Ta2HgLi (Pmmm)

Ta2HgLi was modelled from Ta2AuAg (Pmmm; itself made from TaAu by substitution) by replacing Ag by Li, then replacing Au by Hg.

Method
PBE: plane-wave DFT (GPAW), gave the structure
PET-OMat-S: machine-learned potential, relaxed for itself

Computing times, on virtual CPUs of a shared server
Method | k-points | One run
PBE (GPAW) | 14×9×7 | 2 min on 2 CPUs
r2SCAN (VASP) | 14×9×7 | not given
PET-OMat-S | n/a | under 1 s on 1 CPU
One run is the wall time to compute the 4-atom cell from scratch, at fixed geometry with those k-points, plus any analysis of its bands, orbitals and charges, which differs between methods.

A machine-learned potential finds that this structure, once disturbed, distorts and gains at least 162 meV per atom. The density of states is a broadened average over interpolated bands, and can be 20% or more from the value at the Fermi level itself. The Fermi velocity is from interpolated bands, which at times puts it 10 to 20% too low.

Structure
Orthorhombic, Pmmm (No. 47), with a = 2.830 Å, b = 4.726 Å, c = 5.384 Å
Li 1c (0, 0, 1/2)
Ta 2t (1/2, 1/2, 0.254)
Hg 1a (0, 0, 0)

Stability
At 0 K, PET-OMat-S finds it unstable against strain. In PBE it is unstable against its elements.

Properties
Method | Formation energy (eV/atom) | Volume per atom (Å³) | Density of states at E_F (states/eV per atom) | Mean Fermi velocity (10⁵ m/s)
PBE | 0.421 | 18.01 | 0.84 | 4.4
PET-OMat-S | 0.413 | 17.85 | n/a | n/a

It has no band gap in PBE, and the states at the Fermi level are mainly Ta d.